HfTa3Ga2N2 (P3m1)

HfTa3Ga2N2 was derived from HfV3Ga2N2 (P3m1) by replacing V by Ta.

Method
Our DFT code relaxed the cell in r2SCAN, with our DFT code's soft PAW datasets, plane waves to 500 eV, Gaussian smearing of 0.1 eV. A copy was also relaxed with PBEsol (our DFT code) and the machine-learned potential SevenNet-0.

Computing times, on virtual CPUs of a shared AMD EPYC server
Method | k-points | One run
r2SCAN (our DFT code) | 14×14×3 | 92 s on 1 CPU
PBEsol (our DFT code) | 14×14×3 | 61 s on 1 CPU
r2SCAN+rVV10 (VASP) | 14×14×3 | not given
HSE06 (our DFT code) | 11×11×3 | 71 s on 6 CPUs
SevenNet-0 | n/a | under 1 s on 1 CPU
One run is the wall time to compute the 8-atom cell from scratch, at fixed geometry with those k-points, plus any analysis of its bands, orbitals and charges, which differs between methods.

The density of states is a broadened average over interpolated bands, and can be 20% or more from the value at the Fermi level itself.

Properties
Property | Method and value
Formation energy (eV/atom) | r2SCAN gives −0.799, PBEsol gives −0.826, SevenNet-0 gives −0.795
Volume per atom (Å³) | r2SCAN gives 14.01, PBEsol gives 13.93, SevenNet-0 gives 14.44
Bulk modulus (GPa) | SevenNet-0 gives 190
Density of states at E_F (states/eV per atom) | r2SCAN gives 0.35, PBEsol gives 0.48
Highest phonon at Γ (cm⁻¹) | PBEsol gives 569, SevenNet-0 gives 477

It has no band gap in r2SCAN. It has none in HSE06 either.

Stability
At 0 K, SevenNet-0 finds no imaginary vibration in a supercell of 32 atoms.

Structure
The crystal is trigonal (P3m1). Its primitive cell in JSON:
{"lattice_angstrom": [[3.0107, 0.0, 0.0], [-1.5053, 2.6073, 0.0], [0.0, 0.0, 14.2769]], "species": ["N", "N", "Ta", "Ta", "Ta", "Ga", "Ga", "Hf"], "fractional": [[0.6667, 0.3333, 0.4142], [0.6667, 0.3333, 0.9073], [0.0, 0.0, 0.3182], [0.3333, 0.6667, 0.5095], [0.3333, 0.6667, 0.816], [0.0, 0.0, 0.6624], [0.3333, 0.6667, 0.1645], [0.0, 0.0, 0.0052]]}